Crystal record: WSnSe4 (Imma)

This crystal was built from WSnTe4 (Imma; itself made from SnS2 by substitution) by replacing Te by Se.

The geometry is from r2SCAN (VASP, 450 eV cutoff) under symmetry constraints. Single-point runs followed with LDA (VASP). Values from PBEsol (GPAW) and the machine-learned potential PET-OMAD-S follow a separate relaxation.

Computing times, on virtual CPUs of a shared Intel Xeon server
Method | k-points | One run
r2SCAN (VASP) | 6×6×6 | not given
r2SCAN (GPAW) | 6×6×6 | 7.6 min on 8 CPUs
PBEsol (GPAW) | 6×6×6 | 3.3 min on 8 CPUs
LDA (VASP) | 6×6×6 | not given
LAK (VASP) | 6×6×6 | not given
PET-OMAD-S | n/a | under 1 s on 1 CPU
One run is the wall time to compute the 12-atom cell from scratch, at fixed geometry with those k-points, plus any analysis of its bands, orbitals and charges, which differs between methods.

A machine-learned potential finds that this structure, once disturbed, distorts and gains at least 14 meV per atom. The density of states is a broadened average over interpolated bands, and can be 20% or more from the value at the Fermi level itself.

Orthorhombic, Imma (No. 74), with a = 7.050 Å, b = 7.980 Å, c = 11.194 Å
Sn 4b (0, 0, 1/2)
Se 8i (0.228, 1/4, 0.0268), 8h (0, 0.017, 0.2532)
W 4c (1/4, 1/4, 1/4)

At 0 K, PET-OMAD-S finds it unstable, with imaginary vibration at the zone centre (down to 87i cm⁻¹).

Property | r2SCAN | PBEsol | PET-OMAD-S | LDA
Formation energy (eV/atom) | −0.342 | −0.303 | −0.299 | n/a
Volume per atom (Å³) | 26.24 | 25.41 | 25.08 | n/a
Bulk modulus (GPa) | n/a | n/a | 32 | n/a
Density of states within 0.4 eV of E_F (states/eV per atom) | 0.41 | 0.43 | n/a | 0.45

It has no band gap in r2SCAN, and the states at the Fermi level are mainly W d and Se p.